La2PbHfO6 (R3)

La2PbHfO6 was derived from La2PbTiO6 (R3; itself made from BiFeO3 by substitution) by replacing Ti by Hf.

How was it computed?
The geometry is from HSE06 (VASP, 520 eV cutoff) under symmetry constraints. Single-point runs followed with RPA@r2SCAN (VASP). Values from r2SCAN (VASP) follow a separate relaxation.

Computing times, on virtual CPUs of a shared AMD EPYC server
Method | k-points | One run
HSE06 (VASP) | 2×2×2 | 8.6 min on 2 CPUs
r2SCAN (VASP) | 6×6×6 | 7.2 min on 2 CPUs
LAK (VASP) | 6×6×6 | 3.9 min on 4 CPUs
TASK (VASP) | 6×6×6 | 37 min on 1 CPU
r2SCANh (VASP) | 3×3×3 | 2.6 min on 16 CPUs
RPA@r2SCAN (VASP) | n/a | 1.9 h on 16 CPUs
HSE06+BSE (VASP) | 5×5×5 | 19 min on 16 CPUs
One run is the wall time to compute the 10-atom cell from scratch, at fixed geometry with those k-points, plus any analysis of its bands, orbitals and charges, which differs between methods. Semilocal runs correct the energies, forces and stresses of HSE06 (VASP) for a coarse k-mesh, and a single run's time leaves them out. The time of a method with +BSE in its name includes its semilocal bands and screening, but not the run whose gap it borrows. The RPA's time for a cell covers about twenty starts of its program, on the primitive cell and several k-meshes, which count as one run.

Spin-orbit coupling is left out of the properties listed below, though the crystal holds Pb. The RPA's numerical error is about 5 meV per atom in a crystal with a clear gap and 15 in one without, or at times three times that, so it doesn't resolve smaller differences. Optical values are for the mean permittivity over polarisations, from direct transitions, broadened by 0.1 eV or more, and lack excitons, local fields and phonons. They have a k-mesh of their own (8×8×8), which can leave them a few per cent off. For HSE06 they come from its own bands, often on a coarser mesh. The onset of absorption is not the band gap. In tests on known crystals, it was typically 23% too low in PBEsol and 8% too low in r2SCAN, but 9% too high with the hybrid HSE06. The HSE06 k-mesh is coarse, which can put its gap about 0.1 eV off.

What does the calculation predict?
Band gap (eV): HSE06 gives 4.19, r2SCAN gives 3.42
Formation energy (eV/atom): HSE06 gives −3.089, r2SCAN gives −3.257, RPA@r2SCAN gives −3.120
Volume per atom (Å³): HSE06 gives 16.22, r2SCAN gives 16.15
Onset of strong absorption (10 per μm), in eV: HSE06 gives 4.41, r2SCAN gives 3.65

In HSE06 the gap is indirect; the valence edge is mainly O p and Pb s. PBEsol in the program GPAW has no result, as it didn't converge within the allowed steps. LDA in the program GPAW has no result, as it didn't converge within the allowed steps.

What is known of its stability?
At 0 K, the machine-learned potential SevenNet-0 finds no imaginary vibration in a supercell of 80 atoms.

Where are the atoms?
data_La2PbHfO6
_symmetry_space_group_name_H-M 'R3'
_symmetry_Int_Tables_number 146
_cell_length_a 5.999
_cell_length_b 5.999
_cell_length_c 15.611
_cell_angle_alpha 90
_cell_angle_beta 90
_cell_angle_gamma 120
loop_
_atom_site_label
_atom_site_fract_x
_atom_site_fract_y
_atom_site_fract_z
O1 0.3978 0.3286 0.2259
O2 0.0299 0.3176 0.0446
Hf1 0 0 0.9845
La1 0 0 0.7697
La2 0 0 0.2774
Pb1 0 0 0.5032